Relaxed structures: Ba2TiTaO6

Biaxial strain was applied to Ba2TiTaO6 in the (001) plane. Positive strain is tensile. The atoms and the rest of the lattice relaxed, so that the only stress is the imposed one.

Ba2TiTaO6 (P4/mmm), relaxed in vdW-DF-cx (SIESTA):
{"group": "P4/mmm", "cell": {"a": 4.043, "c": 8.095}, "sites": [["Ba", "2g", 0, 0, 0.2378], ["O", "2e", 0, 0.5, 0.5], ["O", "2f", 0, 0.5, 0], ["O", "2h", 0.5, 0.5, 0.2521], ["Ta", "1d", 0.5, 0.5, 0.5], ["Ti", "1c", 0.5, 0.5, 0]]}

Ba2TiTaO6 (P4/mmm), -0.75% biaxial strain in the (001) plane, relaxed in PBE (VASP):
{"group": "P4/mmm", "cell": {"a": 4.045, "c": 8.214}, "sites": [["Ba", "2g", 0, 0, 0.236], ["O", "2e", 0, 0.5, 0.5], ["O", "2f", 0, 0.5, 0], ["O", "2h", 0.5, 0.5, 0.2535], ["Ta", "1d", 0.5, 0.5, 0.5], ["Ti", "1c", 0.5, 0.5, 0]]}

Ba2TiTaO6 (P4/mmm), -0.75% biaxial strain in the (001) plane, relaxed in vdW-DF-cx (SIESTA):
{"group": "P4/mmm", "cell": {"a": 4.013, "c": 8.133}, "sites": [["Ba", "2g", 0, 0, 0.2377], ["O", "2e", 0, 0.5, 0.5], ["O", "2f", 0, 0.5, 0], ["O", "2h", 0.5, 0.5, 0.2524], ["Ta", "1d", 0.5, 0.5, 0.5], ["Ti", "1c", 0.5, 0.5, 0]]}

Ba2TiTaO6 (P4/mmm), -1.5% biaxial strain in the (001) plane, relaxed in PBE (VASP):
{"group": "P4/mmm", "cell": {"a": 4.014, "c": 8.258}, "sites": [["Ba", "2g", 0, 0, 0.2359], ["O", "2e", 0, 0.5, 0.5], ["O", "2f", 0, 0.5, 0], ["O", "2h", 0.5, 0.5, 0.2539], ["Ta", "1d", 0.5, 0.5, 0.5], ["Ti", "1c", 0.5, 0.5, 0]]}

Ba2TiTaO6 (P4/mmm), -1.5% biaxial strain in the (001) plane, relaxed in vdW-DF-cx (SIESTA):
{"group": "P4/mmm", "cell": {"a": 3.982, "c": 8.173}, "sites": [["Ba", "2g", 0, 0, 0.2376], ["O", "2e", 0, 0.5, 0.5], ["O", "2f", 0, 0.5, 0], ["O", "2h", 0.5, 0.5, 0.2527], ["Ta", "1d", 0.5, 0.5, 0.5], ["Ti", "1c", 0.5, 0.5, 0]]}

Ba2TiTaO6 (P4/mmm), -2.25% biaxial strain in the (001) plane, relaxed in PBE (VASP):
{"group": "P4/mmm", "cell": {"a": 3.984, "c": 8.304}, "sites": [["Ba", "2g", 0, 0, 0.2358], ["O", "2e", 0, 0.5, 0.5], ["O", "2f", 0, 0.5, 0], ["O", "2h", 0.5, 0.5, 0.2542], ["Ta", "1d", 0.5, 0.5, 0.5], ["Ti", "1c", 0.5, 0.5, 0]]}

Ba2TiTaO6 (P4/mmm), -2.25% biaxial strain in the (001) plane, relaxed in vdW-DF-cx (SIESTA):
{"group": "P4/mmm", "cell": {"a": 3.952, "c": 8.214}, "sites": [["Ba", "2g", 0, 0, 0.2375], ["O", "2e", 0, 0.5, 0.5], ["O", "2f", 0, 0.5, 0], ["O", "2h", 0.5, 0.5, 0.253], ["Ta", "1d", 0.5, 0.5, 0.5], ["Ti", "1c", 0.5, 0.5, 0]]}

Ba2TiTaO6 (P4/mmm), -2.25% biaxial strain in the (001) plane, other dimensions held, relaxed in PBE (VASP):
{"group": "P4/mmm", "cell": {"a": 3.984, "c": 8.172}, "sites": [["Ba", "2g", 0, 0, 0.2363], ["O", "2e", 0, 0.5, 0.5], ["O", "2f", 0, 0.5, 0], ["O", "2h", 0.5, 0.5, 0.2526], ["Ta", "1d", 0.5, 0.5, 0.5], ["Ti", "1c", 0.5, 0.5, 0]]}

Ba2TiTaO6 (P4/mmm), -2.25% biaxial strain in the (001) plane, other dimensions held, relaxed in vdW-DF-cx (SIESTA):
{"group": "P4/mmm", "cell": {"a": 3.952, "c": 8.096}, "sites": [["Ba", "2g", 0, 0, 0.238], ["O", "2e", 0, 0.5, 0.5], ["O", "2f", 0, 0.5, 0], ["O", "2h", 0.5, 0.5, 0.2517], ["Ta", "1d", 0.5, 0.5, 0.5], ["Ti", "1c", 0.5, 0.5, 0]]}
